Relaxed structures: ZnWO4

Films of ZnWO4 with (001) faces were cut to different thicknesses. Each has the bulk's composition, and bare surfaces. The in-plane lattice was held at the bulk's, and all atoms relaxed.

The (001) surface of ZnWO4 (P2/c), 5.0 Å film, relaxed in PBE (VASP):
12
Lattice="4.7389 0 0 0 5.8185 0 0 0 17.3438" pbc="T T F"
O 3.691 0.003 6.537
O 3.692 2.907 6.537
Zn 2.852 1.455 7.48
W 4.202 4.364 7.456
O 1.239 4.364 7.747
O 1.078 1.455 8.194
O 3.585 4.363 9.15
O 3.424 1.454 9.597
W 0.461 1.455 9.888
Zn 1.81 4.364 9.863
O 0.971 2.912 10.807
O 0.972 5.816 10.807

The (001) surface of ZnWO4 (P2/c), 7.5 Å film, relaxed in PBE (VASP):
18
Lattice="4.7389 0 0 0 5.8185 0 0 0 19.8327" pbc="T T F"
O 3.677 2.455 6.378
O 3.324 5.315 6.506
Zn 2.506 1.068 7.286
W 4.054 3.906 7.367
O 1.049 4.228 7.493
O 1.01 1.58 8.399
O 3.525 0.227 9.111
O 3.571 3.255 9.088
W 4.682 1.429 9.916
Zn 2.312 4.578 9.916
O 1.099 0.227 10.722
O 1.054 3.255 10.745
O 3.615 1.58 11.434
O 3.576 4.228 12.339
Zn 2.119 1.068 12.547
W 0.571 3.906 12.466
O 1.301 5.315 13.326
O 0.947 2.455 13.454

The (001) surface of ZnWO4 (P2/c), 10.0 Å film, relaxed in PBE (VASP):
24
Lattice="4.7389 0 0 0 5.8185 0 0 0 22.3217" pbc="T T F"
O 3.904 5.612 6.361
O 3.414 2.783 6.468
Zn 2.768 1.164 7.312
W 4.152 4.149 7.382
O 1.121 3.75 7.752
O 1.173 0.658 8.348
O 3.507 4.757 8.996
O 3.583 1.871 9.086
Zn 1.995 3.846 9.805
W 0.218 0.952 9.855
O 1.206 2.235 10.628
O 0.852 5.152 10.774
O 3.735 0.667 11.547
O 3.38 3.584 11.694
Zn 2.592 1.973 12.517
W 4.368 4.866 12.467
O 1.003 3.948 13.236
O 1.079 1.062 13.326
O 3.414 5.16 13.973
O 3.465 2.069 14.57
W 0.435 1.67 14.94
Zn 1.818 4.655 15.009
O 1.173 3.035 15.854
O 0.682 0.207 15.961
